Relaxed structures: Sn3GeO4

In Sn3GeO4, every Sn atom was replaced by Mg, Zn, Pt or Pb. Each began in the structure of Sn3GeO4, and the atoms and the lattice relaxed within its symmetry.

Mg3GeO4 (Cm), unstable to distortion according to a learned potential, relaxed in rev-vdW-DF2 (VASP):
{"group": "Cm", "cell": {"a": 5.618, "b": 5.477, "c": 7.217, "beta": 102.3}, "sites": [["Ge", "2a", 0.3833, 0, 0.3303], ["Mg", "2a", 0.0791, 0.5, 0.7241], ["Mg", "2a", 0.1231, 0, 0.8285], ["Mg", "2a", 0.3699, 0.5, 0.1207], ["O", "4b", 0.169, 0.2328, 0.1996], ["O", "4b", 0.3533, 0.2577, 0.7986]]}

Pb3GeO4 (Cm), unstable to distortion according to a learned potential, relaxed in rev-vdW-DF2 (VASP):
{"group": "Cm", "cell": {"a": 5.675, "b": 5.642, "c": 9.631, "beta": 90.49}, "sites": [["Ge", "2a", 0.201, 0, 0.3653], ["O", "4b", 0.031, 0.2334, 0.266], ["O", "4b", 0.4965, 0.2496, 0.7425], ["Pb", "2a", 0.2429, 0.5, 0.6141], ["Pb", "2a", 0.2481, 0, 0.864], ["Pb", "2a", 0.2533, 0.5, 0.1395]]}

Pt3GeO4 (Cm), held on the lattice of Sn3GeO4, relaxed in rev-vdW-DF2 (VASP):
{"group": "Cm", "cell": {"a": 5.374, "b": 5.369, "c": 9.462, "beta": 90.14}, "sites": [["Ge", "2a", 0.3495, 0.5, 0.7014], ["O", "4b", 0.0869, 0.2451, 0.8143], ["O", "4b", 0.4086, 0.255, 0.2047], ["Pt", "2a", 0.1546, 0.5, 0.1106], ["Pt", "2a", 0.1623, 0, 0.2618], ["Pt", "2a", 0.3425, 0, 0.8881]]}
